Relaxed structures: HfZr2TiO8

One point defect at a time was put into HfZr2TiO8: O vacancy (4-fold site); Zr vacancy; Hf-on-Zr antisite. The perfect cell has 24 atoms. Its lattice was held, and the atoms relaxed.

A neutral O vacancy (4-fold site) in HfZr2TiO8 (I-42m), 24-atom cell, relaxed in PBEsol:
23
Lattice="2.2739 -5.8536 0 6.2797 0 0 0 0 7.093" pbc="T T T"
O 4.962 -5.035 0
O 2.368 -4.031 0
Hf 4.264 -2.974 0
O 6.399 -2.475 0
Ti 6.172 -0.09 0
O 2.958 -2.004 1.415
O 0.788 -0.524 1.582
Zr 1.143 -2.928 1.748
Zr 3.122 -0.008 1.795
O 7.227 -4.97 2.01
O 5.077 -3.458 1.97
O 4.411 -5.518 3.547
O 2.572 -3.693 3.547
Ti 4.269 -2.942 3.547
O 6.816 -2.127 3.547
O 4.358 -1.084 3.547
Hf 6.277 -0.016 3.547
O 7.227 -4.97 5.083
O 5.077 -3.458 5.123
Zr 1.143 -2.928 5.345
Zr 3.122 -0.008 5.298
O 0.788 -0.524 5.511
O 2.958 -2.004 5.678

A neutral Zr vacancy in HfZr2TiO8 (I-42m), 24-atom cell, spin-polarized, relaxed in PBEsol:
23
Lattice="2.2739 -5.8536 0 6.2797 0 0 0 0 7.093" pbc="T T T"
O 6.366 -2.3 0.007
Ti 6.199 -0.186 0.301
O 3.102 -1.97 1.36
O 7.328 -5.314 1.725
O 0.995 -0.53 1.721
Zr 5.344 -5.816 1.875
O 4.9 -3.527 1.938
Hf 2.211 -5.623 3.396
O 4.173 -1.192 3.467
O 4.38 -5.284 3.591
Ti 4.157 -3.07 3.555
O 2.411 -3.598 3.701
O 0.601 -1.385 4.568
O 7.036 -5.032 4.744
O 5.136 -3.348 5.097
Zr 3.073 -0.167 5.278
O 0.814 -0.281 5.497
Zr 7.402 -3.236 5.554
O 2.795 -2.088 5.787
O 4.676 -0.954 6.67
O 2.466 -4.263 6.851
O 5.046 -5.076 7.045
Hf 4.27 -3.021 7.066

A neutral Hf-on-Zr antisite in HfZr2TiO8 (I-42m), 24-atom cell, relaxed in PBEsol:
24
Lattice="2.2739 -5.8536 0 6.2797 0 0 0 0 7.093" pbc="T T T"
O 4.776 -5.053 0.001
O 2.378 -4.006 0.009
Hf 4.277 -2.926 0.002
O 6.443 -2.629 0.006
O 4.596 -0.768 0.003
Ti 0 0.001 0.001
O 2.938 -2.018 1.47
O 0.785 -0.549 1.583
Hf 1.137 -2.927 1.773
Zr 3.144 -0.003 1.773
O 5.073 -3.46 1.963
O 7.222 -4.935 2.076
O 4.436 -5.549 3.545
O 2.593 -3.693 3.537
Ti 4.276 -2.927 3.545
O 6.787 -2.126 3.541
O 4.383 -1.079 3.543
Hf 6.279 -0.001 3.544
O 7.222 -4.941 5.017
O 5.067 -3.463 5.132
Zr 7.413 -2.924 5.32
Zr 3.14 0 5.32
O 0.786 -0.542 5.508
O 2.944 -2.016 5.622
